Relaxed structures: Ti2Ru3IrAl2

One point defect at a time was put into Ti2Ru3IrAl2: Ti vacancy; Ru-on-Ti antisite; Ti-on-Ru antisite (next to 8 Ti). The perfect cell has 32 atoms. Its lattice was held, and the atoms relaxed.

Ti2Ru3IrAl2 (P4/mmm), relaxed in PBEsol:
{"group": "P4/mmm", "cell": {"a": 3.017, "c": 12.035}, "sites": [["Al", "2g", 0, 0, 0.1255], ["Ir", "1c", 0.5, 0.5, 0], ["Ru", "1d", 0.5, 0.5, 0.5], ["Ru", "2h", 0.5, 0.5, 0.249], ["Ti", "2g", 0, 0, 0.3709]]}

A neutral Ti vacancy in Ti2Ru3IrAl2 (P4/mmm), 32-atom cell, relaxed in r2SCAN:
{"group": "I4mm", "cell": {"a": 6.06, "c": 24.175}, "sites": [["Al", "2a", 0, 0, 0.063], ["Al", "2a", 0, 0, 0.4369], ["Al", "2a", 0, 0, 0.5627], ["Al", "2a", 0, 0, 0.9346], ["Al", "4b", 0, 0.5, 0.0626], ["Al", "4b", 0, 0.5, 0.4368], ["Ir", "8c", 0.2493, 0.2493, 0.9997], ["Ru", "8c", 0.2464, 0.2464, 0.3747], ["Ru", "8c", 0.2481, 0.2481, 0.2503], ["Ru", "8c", 0.2498, 0.2498, 0.6241], ["Ti", "2a", 0, 0, 0.1874], ["Ti", "2a", 0, 0, 0.6891], ["Ti", "2a", 0, 0, 0.8155], ["Ti", "4b", 0, 0.5, 0.186], ["Ti", "4b", 0, 0.5, 0.315]]}

A neutral Ti vacancy in Ti2Ru3IrAl2 (P4/mmm), 32-atom cell, relaxed in PBEsol:
{"group": "I4mm", "cell": {"a": 6.035, "c": 24.071}, "sites": [["Al", "2a", 0, 0, 0.0632], ["Al", "2a", 0, 0, 0.4366], ["Al", "2a", 0, 0, 0.5629], ["Al", "2a", 0, 0, 0.9344], ["Al", "4b", 0, 0.5, 0.0629], ["Al", "4b", 0, 0.5, 0.4365], ["Ir", "8c", 0.2493, 0.2493, 0.9997], ["Ru", "8c", 0.2459, 0.2459, 0.3742], ["Ru", "8c", 0.2477, 0.2477, 0.2505], ["Ru", "8c", 0.2497, 0.2497, 0.6245], ["Ti", "2a", 0, 0, 0.1877], ["Ti", "2a", 0, 0, 0.6892], ["Ti", "2a", 0, 0, 0.8153], ["Ti", "4b", 0, 0.5, 0.1863], ["Ti", "4b", 0, 0.5, 0.3147]]}

A neutral Ru-on-Ti antisite in Ti2Ru3IrAl2 (P4/mmm), 32-atom cell, relaxed in r2SCAN:
{"group": "I4mm", "cell": {"a": 6.06, "c": 24.175}, "sites": [["Al", "2a", 0, 0, 0.0628], ["Al", "2a", 0, 0, 0.4374], ["Al", "2a", 0, 0, 0.5622], ["Al", "2a", 0, 0, 0.9389], ["Al", "4b", 0, 0.5, 0.0625], ["Al", "4b", 0, 0.5, 0.4382], ["Ir", "8c", 0.25, 0.25, 0.0003], ["Ru", "2a", 0, 0, 0.3121], ["Ru", "8c", 0.2467, 0.2467, 0.7499], ["Ru", "8c", 0.2497, 0.2497, 0.1243], ["Ru", "8c", 0.2499, 0.2499, 0.8758], ["Ti", "2a", 0, 0, 0.1872], ["Ti", "2a", 0, 0, 0.6835], ["Ti", "2a", 0, 0, 0.815], ["Ti", "4b", 0, 0.5, 0.1846], ["Ti", "4b", 0, 0.5, 0.3146]]}

A neutral Ru-on-Ti antisite in Ti2Ru3IrAl2 (P4/mmm), 32-atom cell, relaxed in PBEsol:
{"group": "I4mm", "cell": {"a": 6.035, "c": 24.071}, "sites": [["Al", "2a", 0, 0, 0.0631], ["Al", "2a", 0, 0, 0.4371], ["Al", "2a", 0, 0, 0.5625], ["Al", "2a", 0, 0, 0.9386], ["Al", "4b", 0, 0.5, 0.0627], ["Al", "4b", 0, 0.5, 0.4379], ["Ir", "8c", 0.2499, 0.2499, 0.0003], ["Ru", "2a", 0, 0, 0.3117], ["Ru", "8c", 0.2463, 0.2463, 0.7498], ["Ru", "8c", 0.2497, 0.2497, 0.1246], ["Ru", "8c", 0.25, 0.25, 0.8756], ["Ti", "2a", 0, 0, 0.1876], ["Ti", "2a", 0, 0, 0.6836], ["Ti", "2a", 0, 0, 0.8148], ["Ti", "4b", 0, 0.5, 0.1849], ["Ti", "4b", 0, 0.5, 0.3143]]}

A neutral Ti-on-Ru antisite (next to 8 Ti) in Ti2Ru3IrAl2 (P4/mmm), 32-atom cell, relaxed in r2SCAN:
{"group": "I4/mmm", "cell": {"a": 6.06, "c": 24.175}, "sites": [["Al", "16m", 0.2482, 0.2482, 0.3119], ["Ir", "4d", 0, 0.5, 0.25], ["Ir", "4e", 0, 0, 0.2496], ["Ru", "2a", 0, 0, 0], ["Ru", "4c", 0, 0.5, 0], ["Ru", "4e", 0, 0, 0.1263], ["Ru", "4e", 0, 0, 0.3756], ["Ru", "8g", 0, 0.5, 0.1266], ["Ti", "2b", 0, 0, 0.5], ["Ti", "16m", 0.2457, 0.2457, 0.0662]]}

A neutral Ti-on-Ru antisite (next to 8 Ti) in Ti2Ru3IrAl2 (P4/mmm), 32-atom cell, relaxed in PBEsol:
{"group": "I4/mmm", "cell": {"a": 6.035, "c": 24.071}, "sites": [["Al", "16m", 0.2484, 0.2484, 0.3123], ["Ir", "4d", 0, 0.5, 0.25], ["Ir", "4e", 0, 0, 0.2495], ["Ru", "2a", 0, 0, 0], ["Ru", "4c", 0, 0.5, 0], ["Ru", "4e", 0, 0, 0.1259], ["Ru", "4e", 0, 0, 0.3756], ["Ru", "8g", 0, 0.5, 0.1262], ["Ti", "2b", 0, 0, 0.5], ["Ti", "16m", 0.2463, 0.2463, 0.0658]]}
